Computed properties of C2H5F6N2Bi (P21/c)

C2H5F6N2Bi was modelled from C2H5F6N2Sb (P21/c) by replacing Sb by Bi.

Method
The geometry is from r2SCAN+D3(BJ) (our DFT code, 500 eV cutoff) under symmetry constraints. Values from the hybrid HSE06+D3 (VASP) and rVV10 (our DFT code) follow a separate relaxation.

Computing times, on virtual CPUs of a shared Intel Xeon server
Method | k-points | One run
r2SCAN+D3(BJ) (our DFT code) | 3×3×2 | 3.2 min on 4 CPUs
r2SCAN+D3(BJ) (VASP) | 3×3×2 | not given
rVV10 (our DFT code) | 3×3×2 | 2.9 min on 2 CPUs
MVS (VASP) | 3×3×2 | not given
r2SCAN+D4 (our DFT code) | 3×3×2 | 1.7 min on 2 CPUs
HSE06+D3 (VASP) | 2×2×2 | not given
PBE0 (VASP) | 2×1×1 | not given
One run is the wall time to compute the 64-atom cell from scratch, at fixed geometry with those k-points, plus any analysis of its bands, orbitals and charges, which differs between methods. Semilocal runs correct the energies, forces and stresses of HSE06+D3 (VASP) for a coarse k-mesh, and a single run's time leaves them out.

Spin-orbit coupling is left out of the properties listed below, though the crystal holds Bi. The formation energy's elemental references include diamond-cubic C. HSE06+D3 (VASP): In tests on layered crystals, this functional mostly had a layer's own lattice within 1%, but put the layers 2 to 3% too far apart. The HSE06+D3 k-mesh is coarse, which can put its gap about 0.05 eV off.

Properties
Property | r2SCAN+D3(BJ) | HSE06+D3 | rVV10
Band gap (eV) | 3.53 | 4.67 | 2.46
Formation energy (eV/atom) | −1.081 | n/a | −1.043
Volume per atom (Å³) | 11.18 | 11.95 | 11.52
Bulk modulus (GPa) | n/a | n/a | 13

In r2SCAN+D3(BJ) the gap is nearly direct; the valence edge is mainly N p and C p; the conduction edge is mainly F p and Bi s. Local-orbital LDA in the program CP2K disagrees on the volume per atom, giving 10.22 Å³.

Stability
At 0 K, rVV10 finds no imaginary vibration at the zone centre.

Structure
Monoclinic, P21/c (No. 14), with a = 7.670 Å, b = 9.415 Å, c = 10.006 Å, β = 98.0°
H 4e (0.314, 0.094, 0.3976), 4e (0.207, 0.075, 0.2404), 4e (0.421, 0.113, 0.2645), 4e (0.335, 0.334, 0.3868), 4e (0.121, 0.299, 0.3029)
C 4e (0.261, 0.285, 0.2979), 4e (0.309, 0.353, 0.1780)
N 4e (0.303, 0.131, 0.2991), 4e (0.348, 0.407, 0.0833)
F 4e (0.778, 0.352, 0.1749), 4e (0.063, 0.582, 0.2866), 4e (0.205, 0.000, 0.0472), 4e (0.003, 0.743, 0.0080), 4e (0.571, 0.098, 0.1301), 4e (0.375, 0.734, 0.0926)
Bi 4e (0.785, 0.179, 0.0599)